Relaxed structures: BiInO3

The amount of Tl in BiInO3 was varied, by putting it in place of one In atom in cells of 40 and 20 atoms. In each cell the atoms and the lattice relaxed.

Tl substituting for In in BiInO3 (Pnma), 12.5% Tl, relaxed in HSE06:
{"group": "P-1", "cell": {"a": 8.247, "b": 8.262, "c": 9.861, "alpha": 112.66, "beta": 112.6, "gamma": 94.51}, "sites": [["Bi", "2i", 0.1385, 0.0995, 0.7472], ["Bi", "2i", 0.1499, 0.608, 0.7467], ["Bi", "2i", 0.3503, 0.8861, 0.2484], ["Bi", "2i", 0.3643, 0.4023, 0.2504], ["In", "1c", 0, 0.5, 0], ["In", "1d", 0.5, 0, 0], ["In", "1e", 0.5, 0.5, 0], ["In", "2i", 0.2506, 0.7503, 0.4998], ["In", "2i", 0.2508, 0.2499, 0.5003], ["O", "2i", 0.0208, 0.7042, 0.5573], ["O", "2i", 0.0459, 0.2339, 0.938], ["O", "2i", 0.0803, 0.5347, 0.2508], ["O", "2i", 0.1467, 0.9647, 0.4444], ["O", "2i", 0.218, 0.8922, 0.9403], ["O", "2i", 0.2247, 0.1745, 0.2564], ["O", "2i", 0.2855, 0.3297, 0.7495], ["O", "2i", 0.2883, 0.6036, 0.0585], ["O", "2i", 0.3529, 0.5382, 0.5604], ["O", "2i", 0.4189, 0.9664, 0.7494], ["O", "2i", 0.455, 0.2719, 0.0586], ["O", "2i", 0.4768, 0.7932, 0.439], ["Tl", "1a", 0, 0, 0]]}

Tl substituting for In in BiInO3 (Pnma), 12.5% Tl, relaxed in PBEsol:
{"group": "P-1", "cell": {"a": 8.253, "b": 8.264, "c": 9.846, "alpha": 112.76, "beta": 112.71, "gamma": 94.35}, "sites": [["Bi", "2i", 0.1422, 0.0949, 0.745], ["Bi", "2i", 0.1535, 0.6036, 0.7463], ["Bi", "2i", 0.3455, 0.8888, 0.2458], ["Bi", "2i", 0.361, 0.4069, 0.2503], ["In", "1c", 0, 0.5, 0], ["In", "1d", 0.5, 0, 0], ["In", "1e", 0.5, 0.5, 0], ["In", "2i", 0.2512, 0.7501, 0.4996], ["In", "2i", 0.2513, 0.2497, 0.4999], ["O", "2i", 0.0216, 0.7053, 0.5565], ["O", "2i", 0.0415, 0.2318, 0.9358], ["O", "2i", 0.0829, 0.5334, 0.2508], ["O", "2i", 0.1483, 0.9681, 0.4492], ["O", "2i", 0.2224, 0.8914, 0.9454], ["O", "2i", 0.2273, 0.1716, 0.2565], ["O", "2i", 0.2847, 0.3323, 0.7492], ["O", "2i", 0.2862, 0.6001, 0.0573], ["O", "2i", 0.351, 0.5362, 0.5597], ["O", "2i", 0.4158, 0.9671, 0.7495], ["O", "2i", 0.4543, 0.2723, 0.0564], ["O", "2i", 0.4751, 0.7904, 0.4384], ["Tl", "1a", 0, 0, 0]]}

Tl substituting for In in BiInO3 (Pnma), 12.5% Tl, relaxed in r2SCAN:
{"group": "P-1", "cell": {"a": 8.259, "b": 8.275, "c": 9.883, "alpha": 112.66, "beta": 112.62, "gamma": 94.44}, "sites": [["Bi", "2i", 0.1395, 0.0984, 0.747], ["Bi", "2i", 0.1508, 0.6067, 0.7466], ["Bi", "2i", 0.3495, 0.8871, 0.2483], ["Bi", "2i", 0.3634, 0.4033, 0.2502], ["In", "1c", 0, 0.5, 0], ["In", "1d", 0.5, 0, 0], ["In", "1e", 0.5, 0.5, 0], ["In", "2i", 0.2506, 0.7502, 0.4997], ["In", "2i", 0.251, 0.2499, 0.5004], ["O", "2i", 0.0208, 0.7048, 0.5566], ["O", "2i", 0.0459, 0.2344, 0.9386], ["O", "2i", 0.0814, 0.5354, 0.2508], ["O", "2i", 0.1479, 0.9657, 0.4455], ["O", "2i", 0.2197, 0.8926, 0.9414], ["O", "2i", 0.2253, 0.1737, 0.257], ["O", "2i", 0.2864, 0.3306, 0.7496], ["O", "2i", 0.2874, 0.6021, 0.0577], ["O", "2i", 0.3516, 0.5373, 0.5598], ["O", "2i", 0.4177, 0.9656, 0.7494], ["O", "2i", 0.4554, 0.2719, 0.0577], ["O", "2i", 0.4768, 0.7929, 0.4398], ["Tl", "1a", 0, 0, 0]]}

Tl substituting for In in BiInO3 (Pnma), 12.5% Tl, relaxed in HISS:
{"group": "P-1", "cell": {"a": 8.198, "b": 8.218, "c": 9.796, "alpha": 112.62, "beta": 112.55, "gamma": 94.66}, "sites": [["Bi", "2i", 0.1377, 0.1005, 0.7481], ["Bi", "2i", 0.1494, 0.6091, 0.7469], ["Bi", "2i", 0.3509, 0.8856, 0.2489], ["Bi", "2i", 0.3651, 0.402, 0.2508], ["In", "1c", 0, 0.5, 0], ["In", "1d", 0.5, 0, 0], ["In", "1e", 0.5, 0.5, 0], ["In", "2i", 0.2505, 0.7504, 0.4999], ["In", "2i", 0.2506, 0.2497, 0.5002], ["O", "2i", 0.0199, 0.7032, 0.5572], ["O", "2i", 0.0466, 0.2349, 0.9384], ["O", "2i", 0.0788, 0.5356, 0.2508], ["O", "2i", 0.1459, 0.9635, 0.4437], ["O", "2i", 0.2167, 0.892, 0.9403], ["O", "2i", 0.223, 0.1761, 0.256], ["O", "2i", 0.2863, 0.3282, 0.7496], ["O", "2i", 0.2892, 0.6046, 0.0586], ["O", "2i", 0.3537, 0.5387, 0.5598], ["O", "2i", 0.4205, 0.9654, 0.7494], ["O", "2i", 0.454, 0.2709, 0.0585], ["O", "2i", 0.4781, 0.7948, 0.4397], ["Tl", "1a", 0, 0, 0]]}

Tl substituting for In in BiInO3 (Pnma), 25% Tl, relaxed in HSE06:
20
Lattice="-0.0138 -0.0104 5.6148 6.0822 -0.0027 -0.0148 -0.0036 8.151 -0.0149" pbc="T T T"
Tl 0 0 0
In -0.002 4.076 -0.007
Bi 3.275 2.052 0.051
O 0.295 6.053 0.788
O 1.969 0.486 0.936
O 1.924 3.586 0.93
O 4.959 3.6 1.849
O 4.933 0.505 1.91
O 3.325 6.097 2.019
Bi 0.219 2.06 2.727
In 3.034 -0.007 2.8
In 3.032 4.069 2.793
Bi 5.846 6.078 2.858
O 2.74 2.041 3.567
O 1.106 4.538 3.736
O 1.132 7.633 3.675
O 4.096 7.652 4.65
O 4.14 4.552 4.656
O 5.77 2.085 4.797
Bi 2.79 6.086 5.534

Tl substituting for In in BiInO3 (Pnma), 25% Tl, relaxed in PBEsol:
20
Lattice="-0.0101 -0.0125 5.6273 6.0825 -0.0013 -0.0108 -0.0018 8.1201 -0.0181" pbc="T T T"
Tl 0 0 0
In -0.001 4.06 -0.009
Bi 3.323 2.039 0.05
O 0.327 6.028 0.785
O 1.924 3.577 0.948
O 1.987 0.462 0.951
O 4.967 3.606 1.843
O 4.938 0.495 1.906
O 3.352 6.074 2.033
Bi 0.275 2.056 2.732
In 3.036 -0.007 2.808
In 3.035 4.053 2.799
Bi 5.796 6.05 2.867
O 2.719 2.032 3.565
O 1.133 7.611 3.693
O 1.103 4.5 3.755
O 4.084 7.644 4.647
O 4.147 4.53 4.65
O 5.743 2.078 4.814
Bi 2.747 6.067 5.548

Tl substituting for In in BiInO3 (Pnma), 25% Tl, relaxed in r2SCAN:
20
Lattice="-0.0144 -0.0117 5.6276 6.0927 -0.0005 -0.0154 -0.0007 8.1698 -0.0169" pbc="T T T"
Tl 0 0 0
Bi 3.295 2.058 0.049
In 0 4.085 -0.008
O 0.305 6.062 0.785
O 1.98 0.48 0.945
O 1.927 3.601 0.937
O 4.967 3.615 1.843
O 4.939 0.499 1.914
O 3.336 6.111 2.032
Bi 0.234 2.063 2.732
In 3.039 -0.006 2.806
In 3.039 4.079 2.798
Bi 5.844 6.094 2.863
O 2.742 2.046 3.563
O 1.138 7.658 3.681
O 1.111 4.542 3.752
O 4.151 4.557 4.658
O 4.098 7.678 4.65
O 5.773 2.095 4.811
Bi 2.783 6.099 5.547

Tl substituting for In in BiInO3 (Pnma), 25% Tl, relaxed in HISS:
20
Lattice="-0.017 -0.0096 5.5756 6.057 -0.0014 -0.0182 -0.0018 8.0934 -0.0138" pbc="T T T"
Tl 0 0 0
In -0.001 4.047 -0.007
Bi 3.254 2.039 0.051
O 0.278 6.014 0.786
O 1.956 0.482 0.916
O 1.918 3.565 0.911
O 4.936 3.572 1.841
O 4.913 0.493 1.906
O 3.296 6.054 2.001
Bi 0.208 2.04 2.708
In 3.02 -0.005 2.779
In 3.019 4.041 2.772
Bi 5.831 6.043 2.836
O 2.743 2.028 3.543
O 1.126 7.589 3.638
O 1.102 4.51 3.703
O 4.12 4.517 4.633
O 4.082 7.601 4.628
O 5.761 2.069 4.758
Bi 2.784 6.043 5.493
